Ca3V2O7 (Cmc21)

The starting structure is Materials Project mp-1370470.

VASP relaxed the atoms and the lattice in PBE+U, with PBE PAW potentials (O, Ca_pv, V_pv), a 520 eV cutoff, Gaussian smearing of 0.05 eV, U = 3.25 eV on V d and 4×4×4 k-points along the computed cell's own vectors. r2SCAN was run once at that geometry, with no U, from the same starting spins. The spins are collinear and spin–orbit coupling is left out, so no moment has an orbital part. An atom's moment is the part within a sphere round it, so the atoms' moments needn't add up to the cell's. In a test, such moments on V to Ni lay typically 0.2 to 0.4 μB from measured ordered moments. In a test, a search of spin orders like the one below ended with antiparallel spins for three in four known antiferromagnets, and with parallel ones for seven in eight ferromagnets.

Computing times, on virtual CPUs of a shared server
Method | k-points | Work | Runs | Total CPU time
PBE+U (VASP) | 4×4×4 | 1 cell of 24 atoms, relaxed | 6 | 10 h
r2SCAN (VASP) | 4×4×4 | 1 cell of 24 atoms, fixed geometry | 1 | 3 h
A total includes any relaxation, mostly from another method's geometry, and further runs for band edges, spin states, other properties or references, whose cells and meshes can differ.

The PBE+U formation energy is against the pure elements, each relaxed by the same method but with no U on V. It includes the fitted corrections of Wang et al. (2021) that the Materials Project uses: −0.687 eV for each O and −1.700 eV for each V. In a test on known compounds, such values lay typically 0.05 eV per atom from measured enthalpies, and over 0.18 in one case of ten. It doesn't show whether the crystal is stable against other compounds.

Property | Method and value
Net spin moment of the 24-atom cell | PBE+U gives 0.00 μB, r2SCAN gives 0.01 μB
Formation energy | PBE+U gives −3.012 eV/atom
Volume | PBE+U gives 12.06 Å³ per atom

In PBE+U the state given has antiparallel spins that cancel, and a gap at the computed k-points. Its spins started with sizes of 3 μB on V. The crystal was first relaxed from a start with parallel spins, and two other patterns of signs were then tried at that geometry. The lower lay 14 meV per atom of V below the first state, so it was relaxed in its turn and is the one given. The first had parallel spins, with a net moment of 4.00 μB for this cell. An order that wasn't tried may lie lower. The relaxation kept the symmetry of the atoms and their starting spins. Any distortions of under 0.02 Å were then averaged out.

The crystal is orthorhombic (Cmc21). Its 24-atom cell in extended XYZ format, in Å:
24
Lattice="9.473 -2.744 0 9.473 2.744 0 0 0 5.5683" pbc="T T T"
O 3.733 0.994 4.295
O 15.213 -0.994 1.511
O 3.733 -0.994 1.511
O 15.213 0.994 4.295
O 11.631 -0.208 2.581
O 7.315 0.208 5.366
O 11.631 0.208 5.366
O 7.315 -0.208 2.581
O 1.566 -0.199 2.991
O 17.38 0.199 0.207
O 9.473 -0.965 4.09
O 9.473 0.965 1.306
O 17.38 -0.199 2.991
O 1.566 0.199 0.207
Ca 9.473 1.43 4.417
Ca 9.473 -1.43 1.633
Ca 12.959 1.416 3.941
Ca 5.987 -1.416 1.157
Ca 5.987 1.416 3.941
Ca 12.959 -1.416 1.157
V 7.575 -1.371 4.155
V 11.371 1.371 1.371
V 7.575 1.371 1.371
V 11.371 -1.371 4.155

Spin moments in μB, in the same order of atoms:
PBE+U: 0.03 0.03 −0.03 −0.03 0.00 0.00 0.00 0.00 0.00 0.00 0.00 0.00 0.00 0.00 0.00 0.00 0.00 0.00 0.00 0.00 0.97 0.97 −0.97 −0.97
r2SCAN: −0.04 −0.04 0.04 0.04 0.00 0.00 0.00 0.00 0.00 0.00 0.00 0.00 0.00 0.00 0.00 0.00 0.00 0.00 0.00 0.00 −0.90 −0.90 0.90 0.90